Relaxed structures: InGa2N3

In InGa2N3, a fraction x of the Ga atoms was replaced by Sc. Every composition used one cell of 12 atoms with 4 of these sites, and the atoms and the lattice relaxed.

InScGaN3 (Cm), relaxed in PBEsol (VASP):
{"group": "Cm", "cell": {"a": 17.724, "b": 3.4, "c": 5.437, "beta": 90.19}, "sites": [["Ga", "2a", 0.0512, 0.5, 0.5018], ["Ga", "2a", 0.3926, 0.5, 0.5017], ["In", "2a", 0.1074, 0, 0.0013], ["In", "2a", 0.2817, 0.5, 0.0005], ["N", "2a", 0.0517, 0.5, 0.145], ["N", "2a", 0.1045, 0, 0.6024], ["N", "2a", 0.2214, 0, 0.1258], ["N", "2a", 0.2853, 0.5, 0.6017], ["N", "2a", 0.3932, 0.5, 0.1428], ["N", "2a", 0.4445, 0, 0.614], ["Sc", "2a", 0.2227, 0, 0.5049], ["Sc", "2a", 0.444, 0, 0.008]]}

In2Sc3GaN6 (Cm), relaxed in PBEsol (VASP):
{"group": "Cm", "cell": {"a": 18.123, "b": 3.468, "c": 5.378, "beta": 90.11}, "sites": [["Ga", "2a", 0.1106, 0, 0.4947], ["In", "2a", 0.2188, 0, 0.9959], ["In", "2a", 0.3903, 0.5, 0.9945], ["N", "2a", 0.0605, 0.5, 0.3846], ["N", "2a", 0.1085, 0, 0.8584], ["N", "2a", 0.2151, 0, 0.3986], ["N", "2a", 0.2778, 0.5, 0.8768], ["N", "2a", 0.3881, 0.5, 0.3992], ["N", "2a", 0.4497, 0, 0.8784], ["Sc", "2a", 0.0591, 0.5, 0.9884], ["Sc", "2a", 0.2746, 0.5, 0.4907], ["Sc", "2a", 0.4469, 0, 0.4898]]}

InSc2N3 (Amm2), relaxed in PBEsol (VASP):
{"group": "Amm2", "cell": {"a": 4.563, "b": 3.718, "c": 19.348}, "sites": [["In", "2b", 0.5, 0, 0.1103], ["In", "2b", 0.5, 0, 0.7796], ["N", "2a", 0, 0, 0.1112], ["N", "2a", 0, 0, 0.4439], ["N", "2a", 0, 0, 0.7782], ["N", "2b", 0.5, 0, 0.2222], ["N", "2b", 0.5, 0, 0.5514], ["N", "2b", 0.5, 0, 0.8926], ["Sc", "2a", 0, 0, 0.2225], ["Sc", "2a", 0, 0, 0.5552], ["Sc", "2a", 0, 0, 0.8891], ["Sc", "2b", 0.5, 0, 0.4439]]}
